Computed properties of Ni8CAs (P4/mmm)

This crystal was derived from Ni8CN (P4/mmm; itself made from Mn4N by substitution) by replacing N by As.

We optimised the atoms and lattice with plane-wave PBEsol, keeping the symmetry. We then ran r2SCAN on the result. For comparison we relaxed it with the machine-learned potential MACE-MPA-0.

Computing times, on virtual CPUs of a shared Intel Xeon (Granite Rapids) server
Method | k-points | One run
PBEsol | 9×9×5 | 3.6 min on 2 CPUs
r2SCAN | 9×9×5 | 5.8 min on 2 CPUs
MACE-MPA-0 | n/a | under 1 s on 1 CPU
One run is the wall time to compute the 10-atom cell from scratch, at fixed geometry with those k-points, plus any analysis of its bands, orbitals and charges, which differs between methods.

A machine-learned potential finds that this structure, once disturbed, distorts and gains at least 507 meV per atom. The density of states is a broadened average over interpolated bands, and can be 20% or more from the value at the Fermi level itself. The formation energy's elemental references include diamond-cubic C. Bulk Ni8CAs was computed with parallel spins. At its relaxed geometry under PBEsol, the lower of two antiparallel starts ends within 15 meV per magnetic atom, so the true order is left open.

data_Ni8CAs
_symmetry_space_group_name_H-M 'P4/mmm'
_symmetry_Int_Tables_number 123
_cell_length_a 3.998
_cell_length_b 3.998
_cell_length_c 7.786
_cell_angle_alpha 90
_cell_angle_beta 90
_cell_angle_gamma 90
loop_
_atom_site_label
_atom_site_fract_x
_atom_site_fract_y
_atom_site_fract_z
C1 0.5 0.5 0
As1 0.5 0.5 0.5
Ni1 0 0 0.2568
Ni2 0 0.5 0
Ni3 0.5 0.5 0.2212
Ni4 0 0.5 0.5

Property | Method and value
Formation energy (eV/atom) | PBEsol gives 0.604, MACE-MPA-0 gives 0.566
Spin moment per atom (μB) | PBEsol gives 0.17, r2SCAN gives 0.21
Volume per atom (Å³) | PBEsol gives 12.45, MACE-MPA-0 gives 12.97
Density of states at E_F (states/eV per atom) | PBEsol gives 1.42, r2SCAN gives 1.08

It has no band gap in PBEsol, and the states at the Fermi level are mainly Ni d. The hybrid HSEsol in a DFT program has no result, as its electronic state failed the program's own checks.

At 0 K, MACE-MPA-0 finds it unstable, with imaginary vibration at the zone centre (down to 231i cm⁻¹). In PBEsol it is unstable against its elements.